Computed properties of Cs2InGaH4 (Amm2)

Cs2InGaH4 was modelled from KGaH2 (Cmcm) by replacing 50% of the Ga by In in an ordered pattern, then replacing K by Cs.

Method
We optimised the atoms and lattice with plane-wave r2SCAN in our DFT code, keeping the symmetry. We then ran the hybrid HSE06 (VASP) on the result. For comparison we relaxed it with PBEsol (our DFT code) and the machine-learned potential PET-OMAD-S+D3(BJ).

Computing times, on virtual CPUs of a shared AMD EPYC server
Method | k-points | One run
r2SCAN (our DFT code) | 5×5×6 | 60 s on 1 CPU
PBEsol (our DFT code) | 5×5×6 | 30 s on 1 CPU
r2SCAN+D4 (our DFT code) | 5×5×6 | 1.9 min on 2 CPUs
TASK (GPAW) | 5×5×6 | not given
HISS (our DFT code) | 3×3×3 | 43 s on 1 CPU
HSE06 (VASP) | 3×3×3 | not given
PET-OMAD-S+D3(BJ) | n/a | under 1 s on 1 CPU
One run is the wall time to compute the 8-atom cell from scratch, at fixed geometry with those k-points, plus any analysis of its bands, orbitals and charges, which differs between methods.

Properties
Band gap (eV): r2SCAN gives 1.09, HSE06 gives 1.48, PBEsol gives 0.90
Formation energy (eV/atom): r2SCAN gives −0.282, PBEsol gives −0.221, PET-OMAD-S+D3(BJ) gives −0.241
Volume per atom (Å³): r2SCAN gives 24.56, PBEsol gives 23.47, PET-OMAD-S+D3(BJ) gives 21.90
Bulk modulus (GPa): PBEsol gives 17, PET-OMAD-S+D3(BJ) gives 18
Harmonic-mean electron mass (m_e): r2SCAN gives 0.139, PBEsol gives 0.129
Harmonic-mean hole mass (m_e): r2SCAN gives 0.24, PBEsol gives 0.23
Shear modulus (GPa): PBEsol gives 8, PET-OMAD-S+D3(BJ) gives 7

In r2SCAN the gap is indirect; the valence edge is mainly Ga p and In p. Local-orbital optB88-vdW in the program CP2K has no result, as it failed a test of convergence.

Stability
At 0 K, r2SCAN finds no imaginary vibration at the zone centre.

Structure
The crystal is orthorhombic, Amm2 (No. 38), with a = 4.943 Å, b = 6.123 Å, c = 12.985 Å. Its sites are H 4e (1/2, 0.223, 0.3638), 4d (0, 0.295, 0.1315); Cs 2b (1/2, 0, 0.1467), 2a (0, 0, 0.8545); In 2b (1/2, 0, 0.4583); Ga 2a (0, 0, 0.5499). Cs has 6 H at 3.00 to 3.16 Å.